Relaxed structures: In3Al2As2Sb3

In In3Al2As2Sb3, every As atom was replaced by N or P. Each began in the structure of In3Al2As2Sb3, and the atoms and the lattice relaxed within its symmetry.

In3Al2As2Sb3 (R3m), relaxed in r2SCAN (our DFT code):
{"group": "R3m", "cell": {"a": 4.386, "c": 54.126}, "sites": [["Al", "3a", 0, 0, 0.6064], ["Al", "3a", 0, 0, 0.9979], ["As", "3a", 0, 0, 0.3436], ["As", "3a", 0, 0, 0.9523], ["In", "3a", 0, 0, 0.2037], ["In", "3a", 0, 0, 0.3926], ["In", "3a", 0, 0, 0.7982], ["Sb", "3a", 0, 0, 0.1518], ["Sb", "3a", 0, 0, 0.5573], ["Sb", "3a", 0, 0, 0.7463]]}

In3Al2As2Sb3 (R3m), relaxed in PBEsol (our DFT code):
{"group": "R3m", "cell": {"a": 4.37, "c": 53.85}, "sites": [["Al", "3a", 0, 0, 0.6068], ["Al", "3a", 0, 0, 0.998], ["As", "3a", 0, 0, 0.3434], ["As", "3a", 0, 0, 0.9521], ["In", "3a", 0, 0, 0.2038], ["In", "3a", 0, 0, 0.3924], ["In", "3a", 0, 0, 0.7981], ["Sb", "3a", 0, 0, 0.1518], ["Sb", "3a", 0, 0, 0.5574], ["Sb", "3a", 0, 0, 0.7462]]}

In3Al2As2Sb3 (R3m), relaxed in SOGGA11 (VASP):
{"group": "R3m", "cell": {"a": 4.37, "c": 54.621}, "sites": [["Al", "3a", 0, 0, 0.6081], ["Al", "3a", 0, 0, 0.9977], ["As", "3a", 0, 0, 0.3419], ["As", "3a", 0, 0, 0.9525], ["In", "3a", 0, 0, 0.2043], ["In", "3a", 0, 0, 0.3906], ["In", "3a", 0, 0, 0.7974], ["Sb", "3a", 0, 0, 0.1525], ["Sb", "3a", 0, 0, 0.5592], ["Sb", "3a", 0, 0, 0.7458]]}

In3Al2As2Sb3 (R3m), relaxed in HSE06 (our DFT code):
{"group": "R3m", "cell": {"a": 4.383, "c": 54.021}, "sites": [["Al", "3a", 0, 0, 0.6061], ["Al", "3a", 0, 0, 0.998], ["As", "3a", 0, 0, 0.3438], ["As", "3a", 0, 0, 0.9522], ["In", "3a", 0, 0, 0.2036], ["In", "3a", 0, 0, 0.3929], ["In", "3a", 0, 0, 0.7983], ["Sb", "3a", 0, 0, 0.1517], ["Sb", "3a", 0, 0, 0.5571], ["Sb", "3a", 0, 0, 0.7464]]}

In3Al2As2Sb3 (R3m), relaxed in HSEsol (our DFT code):
{"group": "R3m", "cell": {"a": 4.345, "c": 53.522}, "sites": [["Al", "3a", 0, 0, 0.6062], ["Al", "3a", 0, 0, 0.9981], ["As", "3a", 0, 0, 0.3439], ["As", "3a", 0, 0, 0.9522], ["In", "3a", 0, 0, 0.2035], ["In", "3a", 0, 0, 0.3929], ["In", "3a", 0, 0, 0.7982], ["Sb", "3a", 0, 0, 0.1517], ["Sb", "3a", 0, 0, 0.5569], ["Sb", "3a", 0, 0, 0.7464]]}

In3Al2P2Sb3 (R3m), relaxed in r2SCAN (our DFT code):
{"group": "R3m", "cell": {"a": 4.32, "c": 53.63}, "sites": [["Al", "3a", 0, 0, 0.6084], ["Al", "3a", 0, 0, 0.9976], ["In", "3a", 0, 0, 0.2043], ["In", "3a", 0, 0, 0.3904], ["In", "3a", 0, 0, 0.7974], ["P", "3a", 0, 0, 0.3426], ["P", "3a", 0, 0, 0.9533], ["Sb", "3a", 0, 0, 0.152], ["Sb", "3a", 0, 0, 0.5589], ["Sb", "3a", 0, 0, 0.7452]]}

In3Al2P2Sb3 (R3m), relaxed in PBEsol (our DFT code):
{"group": "R3m", "cell": {"a": 4.299, "c": 53.371}, "sites": [["Al", "3a", 0, 0, 0.0022], ["Al", "3a", 0, 0, 0.3912], ["In", "3a", 0, 0, 0.2028], ["In", "3a", 0, 0, 0.6099], ["In", "3a", 0, 0, 0.7957], ["P", "3a", 0, 0, 0.0467], ["P", "3a", 0, 0, 0.6576], ["Sb", "3a", 0, 0, 0.2549], ["Sb", "3a", 0, 0, 0.441], ["Sb", "3a", 0, 0, 0.8479]]}

In3Al2P2Sb3 (R3m), relaxed in SOGGA11 (VASP):
{"group": "R3m", "cell": {"a": 4.287, "c": 54.261}, "sites": [["Al", "3a", 0, 0, 0.0028], ["Al", "3a", 0, 0, 0.3893], ["In", "3a", 0, 0, 0.2037], ["In", "3a", 0, 0, 0.6122], ["In", "3a", 0, 0, 0.795], ["P", "3a", 0, 0, 0.0464], ["P", "3a", 0, 0, 0.6595], ["Sb", "3a", 0, 0, 0.2555], ["Sb", "3a", 0, 0, 0.4387], ["Sb", "3a", 0, 0, 0.847]]}

In3Al2P2Sb3 (R3m), relaxed in HSE06 (our DFT code):
{"group": "R3m", "cell": {"a": 4.316, "c": 53.497}, "sites": [["Al", "3a", 0, 0, 0.6081], ["Al", "3a", 0, 0, 0.9977], ["In", "3a", 0, 0, 0.2042], ["In", "3a", 0, 0, 0.3906], ["In", "3a", 0, 0, 0.7975], ["P", "3a", 0, 0, 0.3428], ["P", "3a", 0, 0, 0.9534], ["Sb", "3a", 0, 0, 0.1519], ["Sb", "3a", 0, 0, 0.5587], ["Sb", "3a", 0, 0, 0.7452]]}

In3Al2P2Sb3 (R3m), relaxed in HSEsol (our DFT code):
{"group": "R3m", "cell": {"a": 4.281, "c": 53.017}, "sites": [["Al", "3a", 0, 0, 0.6081], ["Al", "3a", 0, 0, 0.9979], ["In", "3a", 0, 0, 0.204], ["In", "3a", 0, 0, 0.3907], ["In", "3a", 0, 0, 0.7975], ["P", "3a", 0, 0, 0.3428], ["P", "3a", 0, 0, 0.9533], ["Sb", "3a", 0, 0, 0.1519], ["Sb", "3a", 0, 0, 0.5585], ["Sb", "3a", 0, 0, 0.7453]]}

In3Al2P2Sb3 (R3m), held on the lattice of In3Al2As2Sb3, relaxed in r2SCAN (our DFT code):
{"group": "R3m", "cell": {"a": 4.386, "c": 54.127}, "sites": [["Al", "3a", 0, 0, 0.6082], ["Al", "3a", 0, 0, 0.9975], ["In", "3a", 0, 0, 0.2044], ["In", "3a", 0, 0, 0.3907], ["In", "3a", 0, 0, 0.7975], ["P", "3a", 0, 0, 0.3429], ["P", "3a", 0, 0, 0.9534], ["Sb", "3a", 0, 0, 0.1519], ["Sb", "3a", 0, 0, 0.5585], ["Sb", "3a", 0, 0, 0.7451]]}

In3Al2P2Sb3 (R3m), held on the lattice of In3Al2As2Sb3, relaxed in PBEsol (our DFT code):
{"group": "R3m", "cell": {"a": 4.37, "c": 53.849}, "sites": [["Al", "3a", 0, 0, 0.6086], ["Al", "3a", 0, 0, 0.9977], ["In", "3a", 0, 0, 0.2044], ["In", "3a", 0, 0, 0.3904], ["In", "3a", 0, 0, 0.7974], ["P", "3a", 0, 0, 0.3426], ["P", "3a", 0, 0, 0.9533], ["Sb", "3a", 0, 0, 0.1519], ["Sb", "3a", 0, 0, 0.5587], ["Sb", "3a", 0, 0, 0.745]]}

In3Al2P2Sb3 (R3m), held on the lattice of In3Al2As2Sb3, relaxed in SOGGA11 (VASP):
{"group": "R3m", "cell": {"a": 4.37, "c": 54.62}, "sites": [["Al", "3a", 0, 0, 0.0026], ["Al", "3a", 0, 0, 0.3901], ["In", "3a", 0, 0, 0.2033], ["In", "3a", 0, 0, 0.6114], ["In", "3a", 0, 0, 0.7951], ["P", "3a", 0, 0, 0.0463], ["P", "3a", 0, 0, 0.6589], ["Sb", "3a", 0, 0, 0.2554], ["Sb", "3a", 0, 0, 0.4395], ["Sb", "3a", 0, 0, 0.8474]]}

In3Al2P2Sb3 (R3m), held on the lattice of In3Al2As2Sb3, relaxed in HSE06 (our DFT code):
{"group": "R3m", "cell": {"a": 4.383, "c": 54.019}, "sites": [["Al", "3a", 0, 0, 0.0024], ["Al", "3a", 0, 0, 0.392], ["In", "3a", 0, 0, 0.2024], ["In", "3a", 0, 0, 0.6091], ["In", "3a", 0, 0, 0.7957], ["P", "3a", 0, 0, 0.0466], ["P", "3a", 0, 0, 0.657], ["Sb", "3a", 0, 0, 0.2549], ["Sb", "3a", 0, 0, 0.4416], ["Sb", "3a", 0, 0, 0.8482]]}

In3Al2P2Sb3 (R3m), held on the lattice of In3Al2As2Sb3, relaxed in HSEsol (our DFT code):
{"group": "R3m", "cell": {"a": 4.345, "c": 53.527}, "sites": [["Al", "3a", 0, 0, 0.608], ["Al", "3a", 0, 0, 0.9978], ["In", "3a", 0, 0, 0.2041], ["In", "3a", 0, 0, 0.391], ["In", "3a", 0, 0, 0.7976], ["P", "3a", 0, 0, 0.3431], ["P", "3a", 0, 0, 0.9533], ["Sb", "3a", 0, 0, 0.1517], ["Sb", "3a", 0, 0, 0.5582], ["Sb", "3a", 0, 0, 0.7452]]}
